Relaxed structures: HfPd3

One point defect at a time was put into HfPd3: Pd vacancy; Pd-on-Hf antisite. The perfect cell has 32 atoms. Its lattice was held, and the atoms relaxed.

HfPd3 (Pm-3m), relaxed in r2SCAN+SOC:
{"group": "Pm-3m", "cell": {"a": 3.98}, "sites": [["Hf", "1a", 0, 0, 0], ["Pd", "3c", 0, 0.5, 0.5]]}

A neutral Pd vacancy in HfPd3 (Pm-3m), 32-atom cell, relaxed in r2SCAN:
{"group": "P4/mmm", "cell": {"a": 7.962, "c": 7.962}, "sites": [["Hf", "4j", 0.2451, 0.2451, 0], ["Hf", "4k", 0.2503, 0.2503, 0.5], ["Pd", "1b", 0, 0, 0.5], ["Pd", "1c", 0.5, 0.5, 0], ["Pd", "1d", 0.5, 0.5, 0.5], ["Pd", "2e", 0, 0.5, 0.5], ["Pd", "2f", 0, 0.5, 0], ["Pd", "8s", 0, 0.249, 0.2472], ["Pd", "8t", 0.2498, 0.5, 0.2494]]}

A neutral Pd vacancy in HfPd3 (Pm-3m), 32-atom cell, relaxed in PBEsol:
{"group": "P4/mmm", "cell": {"a": 7.913, "c": 7.913}, "sites": [["Hf", "4j", 0.2449, 0.2449, 0], ["Hf", "4k", 0.2504, 0.2504, 0.5], ["Pd", "1b", 0, 0, 0.5], ["Pd", "1c", 0.5, 0.5, 0], ["Pd", "1d", 0.5, 0.5, 0.5], ["Pd", "2e", 0, 0.5, 0.5], ["Pd", "2f", 0, 0.5, 0], ["Pd", "8s", 0, 0.2492, 0.2478], ["Pd", "8t", 0.2499, 0.5, 0.2492]]}

A neutral Pd vacancy in HfPd3 (Pm-3m), 32-atom cell, relaxed in r2SCAN+SOC:
{"group": "P4/mmm", "cell": {"a": 7.96, "c": 7.96}, "sites": [["Hf", "4j", 0.2453, 0.2453, 0], ["Hf", "4k", 0.2503, 0.2503, 0.5], ["Pd", "1b", 0, 0, 0.5], ["Pd", "1c", 0.5, 0.5, 0], ["Pd", "1d", 0.5, 0.5, 0.5], ["Pd", "2e", 0, 0.5, 0.5], ["Pd", "2f", 0, 0.5, 0], ["Pd", "8s", 0, 0.2488, 0.2471], ["Pd", "8t", 0.2498, 0.5, 0.2494]]}

A neutral Pd-on-Hf antisite in HfPd3 (Pm-3m), 32-atom cell, relaxed in r2SCAN:
{"group": "Pm-3m", "cell": {"a": 7.962}, "sites": [["Hf", "1b", 0.5, 0.5, 0.5], ["Hf", "3c", 0, 0.5, 0.5], ["Hf", "3d", 0, 0, 0.5], ["Pd", "1a", 0, 0, 0], ["Pd", "12i", 0, 0.2513, 0.2513], ["Pd", "12j", 0.2503, 0.2503, 0.5]]}

A neutral Pd-on-Hf antisite in HfPd3 (Pm-3m), 32-atom cell, relaxed in PBEsol:
{"group": "Pm-3m", "cell": {"a": 7.913}, "sites": [["Hf", "1b", 0.5, 0.5, 0.5], ["Hf", "3c", 0, 0.5, 0.5], ["Hf", "3d", 0, 0, 0.5], ["Pd", "1a", 0, 0, 0], ["Pd", "12i", 0, 0.2507, 0.2507], ["Pd", "12j", 0.2502, 0.2502, 0.5]]}

A neutral Pd-on-Hf antisite in HfPd3 (Pm-3m), 32-atom cell, relaxed in r2SCAN+SOC:
{"group": "Pm-3m", "cell": {"a": 7.96}, "sites": [["Hf", "1b", 0.5, 0.5, 0.5], ["Hf", "3c", 0, 0.5, 0.5], ["Hf", "3d", 0, 0, 0.5], ["Pd", "1a", 0, 0, 0], ["Pd", "12i", 0, 0.2513, 0.2513], ["Pd", "12j", 0.2503, 0.2503, 0.5]]}
